Relaxed structures: NbCoSi

Shear strain was applied to NbCoSi between [0001] and [1-100]. The strain is the decrease of the right angle between them, in hundredths of a radian. Indices refer to the conventional cell of the ordered crystal (P-62m). Only the atoms relaxed in the strained cells.

NbCoSi (P-62m), relaxed in LDA (GPAW):
{"group": "P-62m", "cell": {"a": 6.09, "c": 3.598}, "sites": [["Co", "3f", 0, 0.7548, 0], ["Nb", "3g", 0, 0.4172, 0.5], ["Si", "1b", 0, 0, 0.5], ["Si", "2c", "1/3", "2/3", 0]]}

NbCoSi (P-62m), +1.12% shear strain between [0001] and [1-100], relaxed in r2SCAN (VASP):
{"group": "C2", "cell": {"a": 10.663, "b": 6.156, "c": 3.632, "beta": 90.64}, "sites": [["Co", "2a", 0, 0.7541, 0], ["Co", "4c", 0.1229, 0.123, 0.0004], ["Nb", "2b", 0, 0.4176, 0.5], ["Nb", "4c", 0.2088, 0.7912, 0.4993], ["Si", "2b", 0, 0, 0.5], ["Si", "4c", 0.1667, 0.5, 0]]}

NbCoSi (P-62m), +1.12% shear strain between [0001] and [1-100], relaxed in PBEsol (VASP):
{"group": "C2", "cell": {"a": 10.623, "b": 6.133, "c": 3.617, "beta": 90.64}, "sites": [["Co", "2a", 0, 0.7548, 0], ["Co", "4c", 0.1226, 0.1226, 0.0008], ["Nb", "2b", 0, 0.4172, 0.5], ["Nb", "4c", 0.2086, 0.7914, 0.4992], ["Si", "2b", 0, 0, 0.5], ["Si", "4c", 0.1667, 0.5, 0]]}

NbCoSi (P-62m), +1.12% shear strain between [0001] and [1-100], relaxed in LDA (GPAW):
{"group": "C2", "cell": {"a": 10.548, "b": 6.09, "c": 3.598, "beta": 90.64}, "sites": [["Co", "2a", 0, 0.7548, 0], ["Co", "4c", 0.1226, 0.1226, 0.0008], ["Nb", "2b", 0, 0.4172, 0.5], ["Nb", "4c", 0.2086, 0.7914, 0.4992], ["Si", "2b", 0, 0, 0.5], ["Si", "4c", 0.1667, 0.5, 0]]}

NbCoSi (P-62m), +2.25% shear strain between [0001] and [1-100], relaxed in r2SCAN (VASP):
{"group": "C2", "cell": {"a": 10.663, "b": 6.156, "c": 3.632, "beta": 91.29}, "sites": [["Co", "2a", 0, 0.7541, 0], ["Co", "4c", 0.1229, 0.123, 0.0008], ["Nb", "2b", 0, 0.4175, 0.5], ["Nb", "4c", 0.2088, 0.7911, 0.4986], ["Si", "2b", 0, 0, 0.5], ["Si", "4c", 0.1667, 0.5, 0]]}

NbCoSi (P-62m), +2.25% shear strain between [0001] and [1-100], relaxed in PBEsol (VASP):
{"group": "C2", "cell": {"a": 10.623, "b": 6.133, "c": 3.617, "beta": 91.29}, "sites": [["Co", "2a", 0, 0.7548, 0], ["Co", "4c", 0.1226, 0.1227, 0.0015], ["Nb", "2b", 0, 0.4171, 0.5], ["Nb", "4c", 0.2086, 0.7913, 0.4984], ["Si", "2b", 0, 0.9999, 0.5], ["Si", "4c", 0.1667, 0.5, 0]]}

NbCoSi (P-62m), +2.25% shear strain between [0001] and [1-100], relaxed in LDA (GPAW):
{"group": "C2", "cell": {"a": 10.548, "b": 6.09, "c": 3.598, "beta": 91.29}, "sites": [["Co", "2a", 0, 0.7549, 0], ["Co", "4c", 0.1226, 0.1227, 0.0017], ["Nb", "2b", 0, 0.4171, 0.5], ["Nb", "4c", 0.2085, 0.7913, 0.4983], ["Si", "2b", 0, 0, 0.5], ["Si", "4c", 0.1668, 0.5, 0]]}

NbCoSi (P-62m), +3.38% shear strain between [0001] and [1-100], relaxed in r2SCAN (VASP):
{"group": "C2", "cell": {"a": 10.664, "b": 6.156, "c": 3.632, "beta": 91.94}, "sites": [["Co", "2a", 0, 0.7542, 0], ["Co", "4c", 0.1229, 0.1231, 0.0013], ["Nb", "2b", 0, 0.4174, 0.5], ["Nb", "4c", 0.2088, 0.7911, 0.4979], ["Si", "2b", 0, 0.9998, 0.5], ["Si", "4c", 0.1668, 0.5001, 0]]}

NbCoSi (P-62m), +3.38% shear strain between [0001] and [1-100], relaxed in PBEsol (VASP):
{"group": "C2", "cell": {"a": 10.624, "b": 6.133, "c": 3.617, "beta": 91.94}, "sites": [["Co", "2a", 0, 0.7548, 0], ["Co", "4c", 0.1226, 0.1228, 0.0023], ["Nb", "2b", 0, 0.417, 0.5], ["Nb", "4c", 0.2086, 0.7913, 0.4976], ["Si", "2b", 0, 0.9999, 0.5], ["Si", "4c", 0.1668, 0.5001, 0]]}

NbCoSi (P-62m), +3.38% shear strain between [0001] and [1-100], relaxed in LDA (GPAW):
{"group": "C2", "cell": {"a": 10.549, "b": 6.09, "c": 3.599, "beta": 91.94}, "sites": [["Co", "2a", 0, 0.7549, 0], ["Co", "4c", 0.1225, 0.1228, 0.0025], ["Nb", "2b", 0, 0.417, 0.5], ["Nb", "4c", 0.2086, 0.7913, 0.4975], ["Si", "2b", 0, 0.9998, 0.5], ["Si", "4c", 0.1668, 0.5001, 0]]}
